Computed properties of Pb3Zn2STe4 (R3m)

This crystal was built from Pb3Cd2STe4 (R3m; itself made from PbTe by substitution) by replacing Cd by Zn.

Method
We optimised the atoms and lattice with plane-wave HSE06 in VASP, keeping the symmetry. For comparison we relaxed it with r2SCAN (VASP) and the machine-learned potential MACE-MPA-0.

Computing times, on virtual CPUs of a shared Intel Xeon server
Method | k-points | One run
HSE06 (VASP) | 3×3×3 | 11 min on 16 CPUs
r2SCAN (VASP) | 8×8×8 | 4.1 min on 16 CPUs
MACE-MPA-0 | n/a | under 1 s on 1 CPU
One run is the wall time to compute the 10-atom cell from scratch, at fixed geometry with those k-points, plus any analysis of its bands, orbitals and charges, which differs between methods. Semilocal runs correct the energies, forces and stresses of HSE06 (VASP) for a coarse k-mesh, and a single run's time leaves them out.

A machine-learned potential finds that this structure, once disturbed, distorts and gains at least 110 meV per atom. Spin-orbit coupling is left out of the properties listed below, though the crystal holds Pb and Te. The formation energy's elemental references include the S8 molecule. The HSE06 k-mesh is coarse, which can put its gap about 0.1 eV off.

Structure
The crystal is trigonal (R3m). Its primitive cell in JSON:
{"lattice_angstrom": [[2.1625, 3.7455, 0.0], [-2.1625, 3.7455, 0.0], [0.0, -2.497, 19.1226]], "species": ["S", "Zn", "Zn", "Te", "Te", "Te", "Te", "Pb", "Pb", "Pb"], "fractional": [[0.5992, 0.5992, 0.7976], [0.3059, 0.3059, 0.9176], [0.1071, 0.1071, 0.3214], [0.9872, 0.9872, 0.9615], [0.1994, 0.1994, 0.5983], [0.7891, 0.7891, 0.3674], [0.3978, 0.3978, 0.1933], [0.9105, 0.9105, 0.7314], [0.5029, 0.5029, 0.5087], [0.7009, 0.7009, 0.1028]]}

Properties
Method | Band gap (eV) | Formation energy (eV/atom) | Volume per atom (Å³) | Harmonic-mean electron mass (m_e)
HSE06 | 0.77 | −0.386 | 30.98 | n/a
r2SCAN | 0.57 | −0.408 | 31.19 | 0.228
MACE-MPA-0 | n/a | −0.330 | 31.39 | n/a

PBEsol in the program Quantum ESPRESSO disagrees on the band gap, giving 0.00 eV.

Stability
At 0 K, MACE-MPA-0 finds a vibration that is very soft or unstable.